Relaxed structures: Zr2O

One point defect at a time was put into Zr2O: O vacancy (site 1 of 2); O vacancy (site 2 of 2). The perfect cell has 27 atoms. Its lattice was held, and the atoms relaxed.

Zr2O (P-31m), relaxed in r2SCAN+SOC:
{"group": "P-31m", "cell": {"a": 5.629, "c": 5.209}, "sites": [["O", "1a", 0, 0, 0], ["O", "2d", "1/3", "2/3", 0.5], ["Zr", "6k", 0, 0.3331, 0.2467]]}

A neutral O vacancy (site 1 of 2) in Zr2O (P-31m), 27-atom cell, relaxed in r2SCAN:
{"group": "R-3m", "cell": {"a": 9.75, "c": 15.632}, "sites": [["O", "6c", 0, 0, 0.3334], ["O", "18g", 0, 0.3303, 0.5], ["Zr", "18h", 0.1055, 0.5527, 0.585], ["Zr", "18h", 0.1101, 0.2202, 0.5843], ["Zr", "18h", 0.1109, 0.2217, 0.2518]]}

A neutral O vacancy (site 1 of 2) in Zr2O (P-31m), 27-atom cell, relaxed in PBEsol:
{"group": "R-3m", "cell": {"a": 9.653, "c": 15.515}, "sites": [["O", "6c", 0, 0, 0.333], ["O", "18g", 0, 0.3302, 0.5], ["Zr", "18h", 0.1055, 0.5527, 0.5843], ["Zr", "18h", 0.1101, 0.2201, 0.5841], ["Zr", "18h", 0.1108, 0.2216, 0.2511]]}

A neutral O vacancy (site 1 of 2) in Zr2O (P-31m), 27-atom cell, relaxed in r2SCAN+SOC:
{"group": "R-3m", "cell": {"a": 9.75, "c": 15.628}, "sites": [["O", "6c", 0, 0, 0.3334], ["O", "18g", 0, 0.3305, 0.5], ["Zr", "18h", 0.1053, 0.5527, 0.585], ["Zr", "18h", 0.1101, 0.2202, 0.5842], ["Zr", "18h", 0.1109, 0.2218, 0.2519]]}

A neutral O vacancy (site 2 of 2) in Zr2O (P-31m), 27-atom cell, relaxed in r2SCAN:
{"group": "R32", "cell": {"a": 9.75, "c": 15.632}, "sites": [["O", "6c", 0, 0, 0.1666], ["O", "9d", 0, 0.6642, 0], ["O", "9e", 0, 0.3341, 0.5], ["Zr", "18f", 0.107, 0.5527, 0.2507], ["Zr", "18f", 0.1101, 0.8875, 0.9177], ["Zr", "18f", 0.1108, 0.5555, 0.9171]]}

A neutral O vacancy (site 2 of 2) in Zr2O (P-31m), 27-atom cell, relaxed in PBEsol:
{"group": "R32", "cell": {"a": 9.653, "c": 15.515}, "sites": [["O", "6c", 0, 0, 0.1664], ["O", "9d", 0, 0.6642, 0], ["O", "9e", 0, 0.3336, 0.5], ["Zr", "18f", 0.1074, 0.5532, 0.2506], ["Zr", "18f", 0.1102, 0.8875, 0.9174], ["Zr", "18f", 0.1106, 0.5552, 0.9167]]}

A neutral O vacancy (site 2 of 2) in Zr2O (P-31m), 27-atom cell, relaxed in r2SCAN+SOC:
{"group": "R32", "cell": {"a": 9.75, "c": 15.628}, "sites": [["O", "6c", 0, 0, 0.3335], ["O", "9d", 0, 0.3341, 0], ["O", "9e", 0, 0.6642, 0.5], ["Zr", "18f", 0.107, 0.5527, 0.7507], ["Zr", "18f", 0.1102, 0.8876, 0.4177], ["Zr", "18f", 0.1109, 0.5555, 0.4171]]}
